LaGe3 (R-3m)

The starting structure is a calculated one from the Open Quantum Materials Database.

r2SCAN: meta-GGA DFT (our DFT code), gave the structure
PBEsol: plane-wave DFT (our DFT code), relaxed for itself
SevenNet-l3i5: machine-learned potential, relaxed for itself
TASK: meta-GGA DFT (VASP), at the r2SCAN geometry

Computing times, on virtual CPUs of a shared AMD EPYC server
Method | k-points | One run
r2SCAN (our DFT code) | 5×5×5 | 49 s on 1 CPU
PBEsol (our DFT code) | 5×5×5 | 27 s on 1 CPU
TASK (VASP) | 5×5×5 | not given
HSE06 (our DFT code) | 5×5×5 | 53 s on 8 CPUs
SevenNet-l3i5 | n/a | under 1 s on 1 CPU
One run is the wall time to compute the 12-atom cell from scratch, at fixed geometry with those k-points, plus any analysis of its bands, orbitals and charges, which differs between methods.

TASK is a meta-GGA for band gaps, whose exchange depends strongly on the kinetic energy density, with LDA correlation. The density of states is a broadened average over interpolated bands, and can be 20% or more from the value at the Fermi level itself.

data_LaGe3
_symmetry_space_group_name_H-M 'R-3m'
_symmetry_Int_Tables_number 166
_cell_length_a 6.433
_cell_length_b 6.433
_cell_length_c 22.02
_cell_angle_alpha 90
_cell_angle_beta 90
_cell_angle_gamma 120
loop_
_atom_site_label
_atom_site_fract_x
_atom_site_fract_y
_atom_site_fract_z
Ge1 0 0.5 0
Ge2 0.1971 0.3941 0.1092
La1 0 0 0
La2 0 0 0.2156

Property | Method and value
Formation energy (eV/atom) | r2SCAN gives −0.475, PBEsol gives −0.562, SevenNet-l3i5 gives −0.504
Bulk modulus (GPa) | PBEsol gives 75, SevenNet-l3i5 gives 58
Density of states within 0.4 eV of E_F (states/eV per atom) | r2SCAN gives 0.40, PBEsol gives 0.42, TASK gives 0.36

r2SCAN+D3(BJ) in the program GPAW has no result, as it didn't converge within the allowed steps.

The measured lattice constant a is 6.376 Å (Fukuoka et al., 2011), while r2SCAN gives 6.433 Å. The measured lattice constant c is 22.272 Å (Fukuoka et al., 2011), while r2SCAN gives 22.020 Å.

At 0 K, PBEsol finds no imaginary vibration at the zone centre, though SevenNet-l3i5 finds it unstable, with imaginary vibration at the zone centre (down to 30i cm⁻¹).